Monoclinic GaAl3Se6 from first principles

This crystal was modelled from GaAl3O6 (Cm; itself made from Al2O3 by substitution) by replacing O by Se.

Method
The geometry is from r2SCAN (VASP, 520 eV cutoff) under symmetry constraints. Single-point runs followed with the hybrid HSE06@PBE (GPAW). Values from PBEsol (VASP) and the machine-learned potential SevenNet-0 follow a separate relaxation.

Computing times, on virtual CPUs of a shared Intel Xeon server
Method | k-points | One run
r2SCAN (VASP) | 7×4×7 | not given
PBEsol (VASP) | 7×4×7 | not given
mBJ (VASP) | 7×4×7 | not given
HSE06@PBE (GPAW) | 4×2×4 | 3.9 min on 4 CPUs
SevenNet-0 | n/a | under 1 s on 1 CPU
One run is the wall time to compute the 10-atom cell from scratch, at fixed geometry with those k-points, plus any analysis of its bands, orbitals and charges, which differs between methods.

Structure
The crystal is monoclinic (Cm). Its primitive cell in extended XYZ format, in Å:
10
Lattice="0 3.8048 0 1.7536 0 -7.1696 -8.1225 -1.9024 -0.1364" pbc="T T T"
Se -3.671 1.902 -6.437
Se -2.715 0 -0.756
Se -6.742 0 -5.725
Se 0.475 1.902 -2.065
Se -1.801 0 -4.053
Se -4.556 1.902 -3.16
Al -0.016 0 -5.729
Al -2.075 1.902 -2.246
Al -4.33 0 -4.91
Ga -6.412 1.902 -1.45

Ga has 4 Se at 2.39 to 2.52 Å.

Properties
Property | Method and value
Band gap (eV) | r2SCAN gives 1.38, HSE06@PBE gives 1.66, PBEsol gives 1.05
Formation energy (eV/atom) | r2SCAN gives −0.859, PBEsol gives −0.718, SevenNet-0 gives −0.724
Volume per atom (Å³) | r2SCAN gives 22.25, PBEsol gives 21.88, SevenNet-0 gives 22.89
Bulk modulus (GPa) | SevenNet-0 gives 53
Harmonic-mean electron mass (m_e) | r2SCAN gives 0.161, PBEsol gives 0.165
Harmonic-mean hole mass (m_e) | PBEsol gives 0.87

In r2SCAN the gap is indirect; the valence edge is mainly Se p.

Stability
At 0 K, SevenNet-0 finds no imaginary vibration in a supercell of 20 atoms.